Relaxed structures: Ca3Cu3Zn8

In Ca3Cu3Zn8, one Zn atom in 16 (5-fold site) was replaced by Mg, Ni or Ga. All runs used one cell of 28 atoms, in which the atoms and the lattice relaxed.

Ca3Cu3Zn8 (C2/m), relaxed in r2SCAN:
{"group": "C2/m", "cell": {"a": 13.243, "b": 9.117, "c": 4.273, "beta": 108.76}, "sites": [["Ca", "2a", 0, 0, 0], ["Ca", "4i", 0.1902, 0.5, 0.6904], ["Cu", "2b", 0, 0.5, 0], ["Cu", "4h", 0, 0.2927, 0.5], ["Zn", "8j", 0.117, 0.2849, 0.1172], ["Zn", "8j", 0.1711, 0.148, 0.6713]]}

Ca3Cu3Zn8 (C2/m), relaxed in PBEsol:
{"group": "C2/m", "cell": {"a": 13.158, "b": 9.014, "c": 4.247, "beta": 108.78}, "sites": [["Ca", "2a", 0, 0, 0], ["Ca", "4i", 0.1918, 0.5, 0.692], ["Cu", "2b", 0, 0.5, 0], ["Cu", "4h", 0, 0.2986, 0.5], ["Zn", "8j", 0.1186, 0.2855, 0.1188], ["Zn", "8j", 0.17, 0.147, 0.6701]]}

Ca3Cu3Zn8 (C2/m), relaxed in HSE06:
{"group": "C2/m", "cell": {"a": 13.433, "b": 9.291, "c": 4.364, "beta": 108.88}, "sites": [["Ca", "2a", 0, 0, 0], ["Ca", "4i", 0.1871, 0.5, 0.6873], ["Cu", "2b", 0, 0.5, 0], ["Cu", "4h", 0, 0.2858, 0.5], ["Zn", "8j", 0.1158, 0.2837, 0.116], ["Zn", "8j", 0.1744, 0.1492, 0.6747]]}

Mg substituting for Zn (5-fold site) in Ca3Cu3Zn8 (C2/m), 1 in 16, relaxed in r2SCAN:
28
Lattice="-2.1407 4.5534 6.2316 -2.1434 -4.715 6.3491 8.5556 0.0025 -0.0043" pbc="T T T"
Ca 4.208 -0.016 0.026
Zn 6.419 -1.325 2.115
Zn 2.132 -1.39 2.209
Zn 2.172 1.436 2.223
Zn 6.381 1.427 2.214
Ca -0.005 -0.096 3.921
Ca 4.278 -0.127 3.942
Zn 6.42 -2.1 4.824
Zn 2.098 1.875 4.846
Zn 2.131 -2.087 4.877
Zn 6.455 1.859 4.89
Cu -0.042 -2.065 6.327
Cu 4.314 -2.049 6.325
Cu 2.145 -0.054 6.3
Cu 6.403 -0.134 6.303
Cu 4.26 1.834 6.264
Cu 0.014 1.913 6.267
Ca -2.077 -4.683 6.375
Zn 2.139 -2.063 7.63
Zn -2.145 1.947 7.69
Zn -2.149 -2.092 7.81
Zn 2.138 1.934 7.752
Ca -0.05 -0.033 8.586
Ca 4.32 -0.029 8.606
Mg 2.141 -1.585 10.316
Zn -2.15 -1.543 10.406
Zn -2.133 1.212 10.407
Zn 2.124 1.255 10.388

Mg substituting for Zn (5-fold site) in Ca3Cu3Zn8 (C2/m), 1 in 16, relaxed in PBEsol:
28
Lattice="-2.1268 4.5128 6.1999 -2.1286 -4.6546 6.3038 8.4992 0.0016 -0.004" pbc="T T T"
Ca 4.179 -0.019 0.024
Zn 6.375 -1.304 2.098
Zn 2.121 -1.361 2.185
Zn 2.159 1.398 2.193
Zn 6.339 1.396 2.191
Ca -0.004 -0.083 3.88
Ca 4.25 -0.11 3.905
Zn 6.38 -2.059 4.77
Zn 2.115 -2.05 4.83
Zn 6.415 1.842 4.848
Zn 2.081 1.861 4.799
Cu 4.231 1.781 6.232
Cu 0.014 1.854 6.237
Ca -2.06 -4.619 6.329
Cu -0.041 -1.988 6.28
Cu 4.287 -1.981 6.28
Cu -2.132 -0.127 6.275
Cu 2.121 -0.048 6.261
Zn 2.125 -2.038 7.6
Zn -2.131 1.931 7.665
Zn 2.123 1.914 7.723
Zn -2.133 -2.062 7.78
Ca -0.049 -0.03 8.552
Ca 4.291 -0.025 8.564
Mg 2.13 -1.529 10.275
Zn -2.119 1.21 10.346
Zn 2.11 1.266 10.323
Zn -2.139 -1.494 10.357

Mg substituting for Zn (5-fold site) in Ca3Cu3Zn8 (C2/m), 1 in 16, relaxed in HSE06:
28
Lattice="-2.1874 4.6516 6.3132 -2.1924 -4.7971 6.4172 8.7459 0.0045 -0.0046" pbc="T T T"
Ca 4.292 -0.012 0.024
Zn 6.563 -1.369 2.197
Zn 2.176 -1.448 2.294
Zn 2.212 1.474 2.288
Zn 6.529 1.462 2.273
Ca -0.003 -0.079 4.02
Ca 4.371 -0.103 4.02
Zn 2.179 -2.128 4.944
Zn 6.56 -2.144 4.892
Zn 2.15 1.937 4.934
Zn 6.593 1.931 4.957
Cu 4.36 1.943 6.347
Cu 0.008 2.048 6.347
Ca -2.119 -4.774 6.442
Cu -0.039 -2.18 6.393
Cu 4.403 -2.14 6.391
Cu 2.226 -0.054 6.38
Cu 6.52 -0.12 6.367
Zn 2.186 -2.112 7.717
Zn -2.193 2 7.775
Zn 2.185 1.992 7.822
Zn -2.198 -2.137 7.87
Ca -0.045 -0.035 8.631
Ca 4.411 -0.032 8.679
Mg 2.179 -1.579 10.432
Zn -2.188 -1.564 10.487
Zn -2.173 1.282 10.465
Zn 2.167 1.318 10.46

Ni substituting for Zn (5-fold site) in Ca3Cu3Zn8 (C2/m), 1 in 16, relaxed in r2SCAN:
28
Lattice="-2.1259 4.5416 6.2436 -2.1255 -4.5256 6.2318 8.5214 -0.0004 0.0064" pbc="T T T"
Zn 2.126 -1.314 2.12
Zn 2.142 1.319 2.1
Zn 6.398 -1.336 2.161
Zn 6.379 1.358 2.166
Ca 0.006 0.031 3.868
Ca 4.26 -0.003 3.885
Zn 2.205 2.013 4.714
Zn 6.325 1.999 4.746
Zn 2.139 -1.948 4.777
Zn 6.391 -1.946 4.78
Cu 4.262 -1.884 6.234
Cu 0.009 -1.83 6.239
Cu -2.089 0.024 6.232
Cu 2.103 0.04 6.225
Cu 0.016 1.851 6.247
Cu 4.253 1.946 6.22
Ca 2.215 4.523 6.24
Ca 6.307 4.521 6.237
Zn -2.123 -1.943 7.696
Zn 2.134 -1.922 7.742
Zn -2.119 1.951 7.72
Zn 2.129 1.964 7.751
Ca 4.256 -0.005 8.626
Ca 0.021 -0.015 8.661
Ni 2.15 -1.356 10.23
Zn -2.134 -1.314 10.373
Zn 2.143 1.219 10.395
Zn -2.124 1.344 10.372

Ni substituting for Zn (5-fold site) in Ca3Cu3Zn8 (C2/m), 1 in 16, relaxed in PBEsol:
28
Lattice="-2.1102 4.503 6.2009 -2.1104 -4.4818 6.1852 8.464 0.0002 0.0079" pbc="T T T"
Zn 2.114 -1.296 2.085
Zn 6.352 -1.32 2.137
Zn 2.124 1.294 2.061
Zn 6.341 1.331 2.13
Ca 0.007 0.031 3.82
Ca 4.231 0.007 3.833
Zn 2.126 -1.922 4.716
Zn 6.348 -1.918 4.733
Zn 2.187 1.989 4.668
Zn 6.288 1.977 4.695
Cu 0.013 -1.755 6.194
Cu 4.23 -1.804 6.19
Cu -2.09 0.03 6.188
Cu 2.104 0.034 6.179
Cu 0.014 1.784 6.203
Cu 4.229 1.879 6.182
Ca 2.217 4.485 6.193
Ca 6.252 4.477 6.193
Zn -2.107 -1.917 7.657
Zn 2.12 -1.899 7.713
Zn -2.104 1.929 7.692
Zn 2.117 1.94 7.707
Ca 0.024 -0.012 8.62
Ca 4.227 -0.005 8.59
Ni 2.136 -1.314 10.19
Zn -2.116 -1.291 10.316
Zn 2.132 1.225 10.327
Zn -2.109 1.326 10.32

Ni substituting for Zn (5-fold site) in Ca3Cu3Zn8 (C2/m), 1 in 16, relaxed in HSE06:
28
Lattice="-2.1706 4.6394 6.3316 -2.1714 -4.5881 6.2939 8.7138 0.0008 0.0102" pbc="T T T"
Zn 2.184 1.329 2.139
Zn 6.544 -1.364 2.225
Zn 2.173 -1.342 2.177
Zn 6.531 1.376 2.211
Ca 0.007 0.051 3.944
Ca 4.357 0.019 3.961
Zn 2.189 -1.966 4.846
Zn 2.277 2.083 4.772
Zn 6.451 2.071 4.799
Zn 6.538 -1.966 4.857
Cu 0.015 -1.885 6.309
Cu 4.356 -1.949 6.302
Cu -2.121 0.053 6.304
Cu 2.144 0.06 6.307
Cu 0.021 1.946 6.335
Cu 4.355 2.052 6.307
Ca 2.282 4.621 6.327
Ca 6.437 4.614 6.325
Zn -2.168 -1.969 7.765
Zn 2.184 -1.955 7.841
Zn -2.163 2.009 7.815
Zn 2.18 2.026 7.851
Ca 0.034 -0.006 8.748
Ca 4.348 0.006 8.707
Ni 2.204 -1.331 10.326
Zn -2.178 -1.305 10.469
Zn 2.197 1.274 10.494
Zn -2.168 1.406 10.475

Ga substituting for Zn (5-fold site) in Ca3Cu3Zn8 (C2/m), 1 in 16, relaxed in r2SCAN:
28
Lattice="-2.1458 4.5721 6.3002 -2.1458 -4.5206 6.2625 8.5598 0 -0.008" pbc="T T T"
Zn 2.137 -1.354 2.14
Zn 6.419 -1.363 2.145
Zn 2.123 1.326 2.133
Zn 6.433 1.32 2.109
Ca -0.005 0.027 3.892
Ca 4.279 0.018 3.872
Zn 2.134 -1.923 4.794
Zn 6.417 -1.925 4.811
Zn 2.131 1.987 4.812
Zn 6.419 1.992 4.788
Ca 2.112 -4.509 6.26
Cu 0.008 -1.858 6.271
Cu 4.26 -1.838 6.27
Cu 2.144 0.018 6.276
Cu 6.404 0.043 6.268
Cu -0.01 1.911 6.286
Cu 4.277 1.898 6.291
Ca -2.12 4.562 6.296
Zn -2.145 -1.929 7.734
Zn 2.132 1.974 7.746
Zn 2.131 -1.934 7.781
Zn -2.147 1.973 7.771
Ca -0.008 0.023 8.678
Ca 4.271 0.021 8.675
Zn -2.147 -1.301 10.402
Ga 2.126 -1.268 10.439
Zn -2.152 1.409 10.408
Zn 2.132 1.419 10.422

Ga substituting for Zn (5-fold site) in Ca3Cu3Zn8 (C2/m), 1 in 16, relaxed in PBEsol:
28
Lattice="-2.1327 4.5152 6.2517 -2.1328 -4.4808 6.2262 8.5064 0.0001 -0.0084" pbc="T T T"
Zn 2.123 -1.329 2.113
Zn 6.38 -1.334 2.11
Zn 2.114 1.311 2.112
Zn 6.389 1.305 2.087
Ca -0.005 0.017 3.843
Ca 4.252 0.007 3.828
Zn 2.12 -1.909 4.747
Zn 6.381 1.953 4.737
Zn 6.377 -1.911 4.756
Zn 2.115 1.95 4.758
Ca 2.094 -4.472 6.226
Cu 0.004 -1.794 6.233
Cu 4.237 -1.776 6.231
Cu 2.124 0.012 6.233
Cu 6.371 0.029 6.225
Cu -0.009 1.829 6.239
Cu 4.249 1.818 6.242
Ca -2.104 4.508 6.249
Zn -2.133 -1.911 7.708
Zn 2.118 -1.913 7.741
Zn -2.134 1.941 7.73
Zn 2.118 1.943 7.713
Ca -0.009 0.017 8.639
Ca 4.244 0.016 8.635
Zn -2.134 -1.295 10.344
Ga 2.113 -1.27 10.378
Zn -2.139 1.365 10.351
Zn 2.118 1.375 10.366

Ga substituting for Zn (5-fold site) in Ca3Cu3Zn8 (C2/m), 1 in 16, relaxed in HSE06:
28
Lattice="-2.1957 4.6584 6.3909 -2.1953 -4.586 6.3383 8.7492 -0.0004 -0.0111" pbc="T T T"
Zn 2.183 -1.386 2.193
Zn 6.561 -1.402 2.204
Zn 2.166 1.349 2.185
Zn 6.577 1.344 2.159
Ca 4.372 0.028 3.943
Ca -0.007 0.04 3.973
Zn 6.557 -1.953 4.882
Zn 2.179 -1.949 4.866
Zn 2.181 2.046 4.878
Zn 6.554 2.05 4.852
Ca 2.166 -4.573 6.33
Cu 0.01 -1.925 6.35
Cu 4.35 -1.896 6.346
Cu 6.535 0.059 6.344
Cu 2.198 0.031 6.356
Cu -0.014 1.995 6.37
Cu 4.369 1.983 6.376
Ca -2.177 4.644 6.383
Zn -2.194 -1.96 7.82
Zn 2.177 2.026 7.838
Zn 2.175 -1.967 7.881
Zn -2.198 2.019 7.868
Ca -0.007 0.029 8.771
Ca 4.358 0.029 8.769
Zn -2.197 -1.308 10.509
Zn -2.204 1.46 10.52
Zn 2.176 1.466 10.534
Ga 2.169 -1.269 10.552
